Tetragonal SrScAgCuO5 from first principles

This crystal was built from BaYAgCuO5 (P4mm) by replacing Ba by Sr, then replacing Y by Sc.

VASP relaxed the cell in PBE, with PBE PAW potentials (O, Sc_sv, Cu, Sr_sv, Ag), a 520 eV cutoff, Gaussian smearing of 0.1 eV. A copy was also relaxed with the machine-learned potential SevenNet-l3i5.

Computing times, on virtual CPUs of a shared server
Method | k-points | One run
PBE (VASP) | 8×8×4 | 2.1 min on 2 CPUs
SevenNet-l3i5 | n/a | under 1 s on 1 CPU
One run is the wall time to compute the 9-atom cell from scratch, at fixed geometry with those k-points, plus any analysis of its bands, orbitals and charges, which differs between methods.

A machine-learned potential finds that this structure, once disturbed, distorts and gains at least 108 meV per atom. The density of states is a broadened average over interpolated bands, and can be 20% or more from the value at the Fermi level itself.

The crystal is tetragonal (P4mm). Its primitive cell in JSON:
{"lattice_angstrom": [[-3.8244, 0.0, 0.0], [0.0, -3.8244, 0.0], [0.0, 0.0, 8.0748]], "species": ["O", "O", "O", "O", "O", "Cu", "Sc", "Ag", "Sr"], "fractional": [[0.5, 0.0, 0.6053], [0.0, 0.5, 0.6053], [0.5, 0.0, 0.2853], [0.0, 0.5, 0.2853], [0.0, 0.0, 0.9831], [0.0, 0.0, 0.2447], [0.5, 0.5, 0.4578], [0.0, 0.0, 0.6963], [0.5, 0.5, 0.0248]]}

Formation energy (eV/atom): PBE gives −1.599, SevenNet-l3i5 gives −1.591
Volume per atom (Å³): PBE gives 13.12, SevenNet-l3i5 gives 13.05
Density of states at E_F (states/eV per atom): PBE gives 0.47

It has no band gap in PBE, and the states at the Fermi level are mainly O p, Cu d and Ag d.

At 0 K, SevenNet-l3i5 finds it unstable, with imaginary vibration at the zone centre (down to 111i cm⁻¹).